Relaxed structures: VSn2TaTe7Se

Hydrostatic pressure was applied to VSn2TaTe7Se. The atoms and the lattice relaxed at each pressure.

VSn2TaTe7Se (Pm), relaxed in r2SCAN+rVV10 (VASP):
{"group": "Pm", "cell": {"a": 7.268, "b": 3.771, "c": 12.854, "beta": 92.06}, "sites": [["Se", "1a", 0.2968, 0, 0.1179], ["Sn", "1a", 0.0005, 0, 0.489], ["Sn", "1b", 0.4854, 0.5, 0.0002], ["Ta", "1b", 0.5021, 0.5, 0.501], ["Te", "1a", 0.3453, 0, 0.6312], ["Te", "1a", 0.6487, 0, 0.3641], ["Te", "1a", 0.7113, 0, 0.8791], ["Te", "1b", 0.1378, 0.5, 0.8808], ["Te", "1b", 0.2013, 0.5, 0.3586], ["Te", "1b", 0.8135, 0.5, 0.6287], ["Te", "1b", 0.8444, 0.5, 0.1307], ["V", "1a", 0.0128, 0, 0.0186]]}

VSn2TaTe7Se (Pm), relaxed in vdW-DF2 (SIESTA):
{"group": "Pm", "cell": {"a": 7.742, "b": 4.036, "c": 13.443, "beta": 92.56}, "sites": [["Se", "1a", 0.2815, 0, 0.1198], ["Sn", "1a", 0.9968, 0, 0.4799], ["Sn", "1b", 0.4984, 0.5, 0.9923], ["Ta", "1b", 0.5052, 0.5, 0.5088], ["Te", "1a", 0.3498, 0, 0.6277], ["Te", "1a", 0.634, 0, 0.3695], ["Te", "1a", 0.7126, 0, 0.8756], ["Te", "1b", 0.1305, 0.5, 0.886], ["Te", "1b", 0.2103, 0.5, 0.3599], ["Te", "1b", 0.8051, 0.5, 0.6267], ["Te", "1b", 0.8539, 0.5, 0.1299], ["V", "1a", 0.022, 0, 0.0239]]}

VSn2TaTe7Se (Pm), at 2 GPa, relaxed in r2SCAN+D3(BJ) (VASP):
{"group": "Pm", "cell": {"a": 7.251, "b": 3.723, "c": 12.096, "beta": 92.88}, "sites": [["Se", "1a", 0.2943, 0, 0.1258], ["Sn", "1a", 0.0007, 0, 0.495], ["Sn", "1b", 0.4857, 0.5, 0.0077], ["Ta", "1b", 0.5008, 0.5, 0.4993], ["Te", "1a", 0.3491, 0, 0.639], ["Te", "1a", 0.6485, 0, 0.3575], ["Te", "1a", 0.7058, 0, 0.872], ["Te", "1b", 0.145, 0.5, 0.8698], ["Te", "1b", 0.1948, 0.5, 0.3543], ["Te", "1b", 0.8093, 0.5, 0.6403], ["Te", "1b", 0.8537, 0.5, 0.1317], ["V", "1a", 0.0123, 0, 0.0076]]}

VSn2TaTe7Se (Pm), at 2 GPa, relaxed in rev-vdW-DF2 (VASP):
{"group": "Pm", "cell": {"a": 7.342, "b": 3.718, "c": 11.952, "beta": 93.59}, "sites": [["Se", "1a", 0.2898, 0, 0.1305], ["Sn", "1a", 0.0004, 0, 0.4952], ["Sn", "1b", 0.4849, 0.5, 0.0097], ["Ta", "1b", 0.5007, 0.5, 0.4986], ["Te", "1a", 0.3525, 0, 0.6417], ["Te", "1a", 0.6459, 0, 0.354], ["Te", "1a", 0.7076, 0, 0.8696], ["Te", "1b", 0.1433, 0.5, 0.8665], ["Te", "1b", 0.1966, 0.5, 0.3507], ["Te", "1b", 0.8061, 0.5, 0.6444], ["Te", "1b", 0.8588, 0.5, 0.133], ["V", "1a", 0.0133, 0, 0.0061]]}

VSn2TaTe7Se (Pm), at 2 GPa, relaxed in vdW-DF2 (SIESTA):
{"group": "Pm", "cell": {"a": 7.669, "b": 3.964, "c": 12.685, "beta": 93.04}, "sites": [["Se", "1a", 0.2869, 0, 0.1251], ["Sn", "1a", 0.9998, 0, 0.4919], ["Sn", "1b", 0.4892, 0.5, 0.0013], ["Ta", "1b", 0.4991, 0.5, 0.5005], ["Te", "1a", 0.3525, 0, 0.635], ["Te", "1a", 0.6394, 0, 0.3616], ["Te", "1a", 0.7105, 0, 0.8734], ["Te", "1b", 0.1382, 0.5, 0.8737], ["Te", "1b", 0.2018, 0.5, 0.355], ["Te", "1b", 0.8003, 0.5, 0.6363], ["Te", "1b", 0.861, 0.5, 0.132], ["V", "1a", 0.0213, 0, 0.0144]]}

VSn2TaTe7Se (Pm), at 4 GPa, relaxed in r2SCAN+D3(BJ) (VASP):
{"group": "Pm", "cell": {"a": 7.203, "b": 3.683, "c": 11.841, "beta": 93.05}, "sites": [["Se", "1a", 0.2942, 0, 0.129], ["Sn", "1a", 0.0005, 0, 0.4953], ["Sn", "1b", 0.486, 0.5, 0.0095], ["Ta", "1b", 0.5009, 0.5, 0.499], ["Te", "1a", 0.3491, 0, 0.6421], ["Te", "1a", 0.6489, 0, 0.3541], ["Te", "1a", 0.7043, 0, 0.8696], ["Te", "1b", 0.1465, 0.5, 0.8666], ["Te", "1b", 0.1941, 0.5, 0.3518], ["Te", "1b", 0.8094, 0.5, 0.6436], ["Te", "1b", 0.8545, 0.5, 0.1336], ["V", "1a", 0.0116, 0, 0.0058]]}

VSn2TaTe7Se (Pm), at 4 GPa, relaxed in rev-vdW-DF2 (VASP):
{"group": "Pm", "cell": {"a": 7.279, "b": 3.674, "c": 11.768, "beta": 93.69}, "sites": [["Se", "1a", 0.2902, 0, 0.133], ["Sn", "1a", 0, 0, 0.4951], ["Sn", "1b", 0.4854, 0.5, 0.011], ["Ta", "1b", 0.5011, 0.5, 0.4984], ["Te", "1a", 0.3521, 0, 0.6443], ["Te", "1a", 0.6464, 0, 0.3508], ["Te", "1a", 0.7059, 0, 0.8681], ["Te", "1b", 0.1447, 0.5, 0.8641], ["Te", "1b", 0.196, 0.5, 0.3488], ["Te", "1b", 0.8072, 0.5, 0.6464], ["Te", "1b", 0.8586, 0.5, 0.1348], ["V", "1a", 0.0126, 0, 0.0051]]}

VSn2TaTe7Se (Pm), at 4 GPa, relaxed in vdW-DF2 (SIESTA):
{"group": "Pm", "cell": {"a": 7.581, "b": 3.912, "c": 12.37, "beta": 93.18}, "sites": [["Se", "1a", 0.2881, 0, 0.1279], ["Sn", "1a", 0.0001, 0, 0.4935], ["Sn", "1b", 0.4869, 0.5, 0.0067], ["Ta", "1b", 0.4997, 0.5, 0.4992], ["Te", "1a", 0.3531, 0, 0.6383], ["Te", "1a", 0.6417, 0, 0.3574], ["Te", "1a", 0.7085, 0, 0.8715], ["Te", "1b", 0.1413, 0.5, 0.8691], ["Te", "1b", 0.2004, 0.5, 0.3531], ["Te", "1b", 0.8027, 0.5, 0.6398], ["Te", "1b", 0.8608, 0.5, 0.1338], ["V", "1a", 0.0167, 0, 0.0096]]}

VSn2TaTe7Se (Pm), at 8 GPa, relaxed in r2SCAN+D3(BJ) (VASP):
{"group": "Pm", "cell": {"a": 7.11, "b": 3.613, "c": 11.544, "beta": 93.28}, "sites": [["Se", "1a", 0.2942, 0, 0.1331], ["Sn", "1a", 0.0002, 0, 0.4952], ["Sn", "1b", 0.4862, 0.5, 0.0114], ["Ta", "1b", 0.5013, 0.5, 0.4986], ["Te", "1a", 0.349, 0, 0.6461], ["Te", "1a", 0.6495, 0, 0.3493], ["Te", "1a", 0.7021, 0, 0.8672], ["Te", "1b", 0.1481, 0.5, 0.8629], ["Te", "1b", 0.1932, 0.5, 0.3486], ["Te", "1b", 0.8105, 0.5, 0.647], ["Te", "1b", 0.8547, 0.5, 0.1361], ["V", "1a", 0.011, 0, 0.0045]]}

VSn2TaTe7Se (Pm), at 8 GPa, relaxed in rev-vdW-DF2 (VASP):
{"group": "Pm", "cell": {"a": 7.172, "b": 3.598, "c": 11.53, "beta": 93.9}, "sites": [["Se", "1a", 0.2909, 0, 0.1364], ["Sn", "1a", 0.9992, 0, 0.495], ["Sn", "1b", 0.486, 0.5, 0.0126], ["Ta", "1b", 0.5018, 0.5, 0.498], ["Te", "1a", 0.3515, 0, 0.6476], ["Te", "1a", 0.6469, 0, 0.3463], ["Te", "1a", 0.7032, 0, 0.8663], ["Te", "1b", 0.1467, 0.5, 0.861], ["Te", "1b", 0.1948, 0.5, 0.3464], ["Te", "1b", 0.8088, 0.5, 0.6492], ["Te", "1b", 0.8583, 0.5, 0.1371], ["V", "1a", 0.012, 0, 0.004]]}

VSn2TaTe7Se (Pm), at 8 GPa, relaxed in r2SCAN+rVV10 (VASP):
{"group": "Pm", "cell": {"a": 7.126, "b": 3.62, "c": 11.585, "beta": 93.31}, "sites": [["Se", "1a", 0.294, 0, 0.1329], ["Sn", "1a", 0, 0, 0.4952], ["Sn", "1b", 0.4862, 0.5, 0.0117], ["Ta", "1b", 0.5015, 0.5, 0.4986], ["Te", "1a", 0.349, 0, 0.6456], ["Te", "1a", 0.6495, 0, 0.3496], ["Te", "1a", 0.702, 0, 0.8674], ["Te", "1b", 0.1483, 0.5, 0.8631], ["Te", "1b", 0.1933, 0.5, 0.3489], ["Te", "1b", 0.8105, 0.5, 0.6467], ["Te", "1b", 0.855, 0.5, 0.136], ["V", "1a", 0.0108, 0, 0.0043]]}

VSn2TaTe7Se (Pm), at 8 GPa, relaxed in vdW-DF2 (SIESTA):
{"group": "Pm", "cell": {"a": 7.439, "b": 3.815, "c": 12.024, "beta": 93.38}, "sites": [["Se", "1a", 0.2902, 0, 0.1314], ["Sn", "1a", 0.9999, 0, 0.4938], ["Sn", "1b", 0.4879, 0.5, 0.0102], ["Ta", "1b", 0.5003, 0.5, 0.4992], ["Te", "1a", 0.3519, 0, 0.6428], ["Te", "1a", 0.6432, 0, 0.3528], ["Te", "1a", 0.7049, 0, 0.8685], ["Te", "1b", 0.1448, 0.5, 0.8649], ["Te", "1b", 0.198, 0.5, 0.3503], ["Te", "1b", 0.8059, 0.5, 0.6436], ["Te", "1b", 0.86, 0.5, 0.1364], ["V", "1a", 0.0131, 0, 0.0062]]}
